Relaxed structures: PbSnSSe

One point defect at a time was put into PbSnSSe: Sn-on-S antisite; Se vacancy. The perfect cell has 28 atoms. Its lattice was held, and the atoms relaxed.

PbSnSSe (R3m), relaxed in PBE (CP2K):
{"group": "R3m", "cell": {"a": 4.275, "c": 20.941}, "sites": [["Pb", "3a", 0, 0, 0.0021], ["S", "3a", 0, 0, 0.7532], ["Se", "3a", 0, 0, 0.2485], ["Sn", "3a", 0, 0, 0.4962]]}

A neutral Sn-on-S antisite in PbSnSSe (R3m), 28-atom cell, relaxed in PBEsol (VASP):
{"group": "R3", "cell": {"a": 11.082, "c": 20.518}, "sites": [["Pb", "3a", 0, 0, 0.7117], ["Pb", "9b", 0.0458, 0.2364, 0.3766], ["Pb", "9b", 0.1404, 0.7167, 0.7151], ["S", "9b", 0.0436, 0.2358, 0.6256], ["S", "9b", 0.1448, 0.7139, 0.9608], ["Se", "3a", 0, 0, 0.4666], ["Se", "9b", 0.0499, 0.2388, 0.1335], ["Se", "9b", 0.1498, 0.7195, 0.4676], ["Sn", "3a", 0, 0, 0.2189], ["Sn", "3a", 0, 0, 0.961], ["Sn", "9b", 0.0445, 0.2421, 0.8831], ["Sn", "9b", 0.1424, 0.7126, 0.2182]]}

A neutral Sn-on-S antisite in PbSnSSe (R3m), 28-atom cell, relaxed in PBE (CP2K):
{"group": "R3", "cell": {"a": 11.311, "c": 20.941}, "sites": [["Pb", "3a", 0, 0, 0.2866], ["Pb", "9b", 0.0487, 0.8088, 0.9501], ["Pb", "9b", 0.1435, 0.4309, 0.2892], ["S", "9b", 0.0466, 0.8115, 0.706], ["S", "9b", 0.1411, 0.431, 0.0415], ["Se", "3a", 0, 0, 0.5347], ["Se", "9b", 0.0533, 0.8167, 0.2006], ["Se", "9b", 0.144, 0.4279, 0.5343], ["Sn", "3a", 0, 0, 0.0392], ["Sn", "3a", 0, 0, 0.78], ["Sn", "9b", 0.0468, 0.81, 0.4477], ["Sn", "9b", 0.135, 0.4261, 0.7837]]}

A neutral Se vacancy in PbSnSSe (R3m), 28-atom cell, relaxed in PBEsol (VASP):
{"group": "R3", "cell": {"a": 11.082, "c": 20.518}, "sites": [["Pb", "3a", 0, 0, 0.997], ["Pb", "9b", 0.0426, 0.2238, 0.6643], ["Pb", "9b", 0.1463, 0.7192, 0.997], ["S", "3a", 0, 0, 0.2468], ["S", "9b", 0.0344, 0.2454, 0.9185], ["S", "9b", 0.1177, 0.697, 0.2427], ["Se", "9b", 0.0536, 0.2418, 0.4217], ["Se", "9b", 0.145, 0.7227, 0.7507], ["Sn", "3a", 0, 0, 0.5016], ["Sn", "9b", 0.0505, 0.2382, 0.1694], ["Sn", "9b", 0.1499, 0.7126, 0.503]]}

A neutral Se vacancy in PbSnSSe (R3m), 28-atom cell, relaxed in PBE (CP2K):
{"group": "R3", "cell": {"a": 11.311, "c": 20.941}, "sites": [["Pb", "3a", 0, 0, 0.0033], ["Pb", "9b", 0.0516, 0.8138, 0.6699], ["Pb", "9b", 0.1579, 0.4482, 0.0002], ["S", "3a", 0, 0, 0.7522], ["S", "9b", 0.0344, 0.7981, 0.4205], ["S", "9b", 0.1432, 0.4269, 0.7522], ["Se", "9b", 0.0539, 0.811, 0.9148], ["Se", "9b", 0.1413, 0.4278, 0.2479], ["Sn", "3a", 0, 0, 0.501], ["Sn", "9b", 0.0447, 0.8065, 0.162], ["Sn", "9b", 0.139, 0.4284, 0.4979]]}
